Crystal record: NaYIr5Ag5 (Cmm2)

NaYIr5Ag5 was built from NaYIr5Au5 (Cmm2; itself made from SrPt5 by substitution) by replacing Au by Ag.

Structure relaxed by PBEsol in the program VASP. Also run on that structure: r2SCAN (our DFT code). Relaxed separately: the machine-learned potential PET-MAD-S 1.6.

Computing times, on virtual CPUs of a shared Intel Xeon (Granite Rapids) server
Method | k-points | One run
PBEsol (VASP) | 7×7×4 | not given
r2SCAN (our DFT code) | 7×7×4 | 4.1 min on 4 CPUs
PET-MAD-S 1.6 | n/a | under 1 s on 1 CPU
One run is the wall time to compute the 12-atom cell from scratch, at fixed geometry with those k-points, plus any analysis of its bands, orbitals and charges, which differs between methods.

A machine-learned potential finds that this structure, once disturbed, distorts and gains at least 50 meV per atom. The density of states is a broadened average over interpolated bands, and can be 20% or more from the value at the Fermi level itself.

data_NaYIr5Ag5
_symmetry_space_group_name_H-M 'Cmm2'
_symmetry_Int_Tables_number 35
_cell_length_a 5.317
_cell_length_b 9.349
_cell_length_c 8.828
_cell_angle_alpha 90
_cell_angle_beta 90
_cell_angle_gamma 90
loop_
_atom_site_label
_atom_site_fract_x
_atom_site_fract_y
_atom_site_fract_z
Na1 0 0 0.0268
Y1 0 0 0.5871
Ir1 0.25 0.25 0.7456
Ir2 0 0.2965 0.9892
Ir3 0 0.5 0.1681
Ag1 0 0.5 0.7655
Ag2 0.25 0.25 0.2514
Ag3 0 0.3496 0.4901

At 0 K, PET-MAD-S 1.6 finds a vibration that is very soft or unstable. In PBEsol it is unstable against its elements.

Method | Formation energy (eV/atom) | Volume per atom (Å³) | Density of states within 0.4 eV of E_F (states/eV per atom)
PBEsol | 0.184 | 18.29 | 0.64
PET-MAD-S 1.6 | 0.150 | 18.68 | n/a
r2SCAN | n/a | n/a | 0.57

It has no band gap in PBEsol, and the states at the Fermi level are mainly Ir d.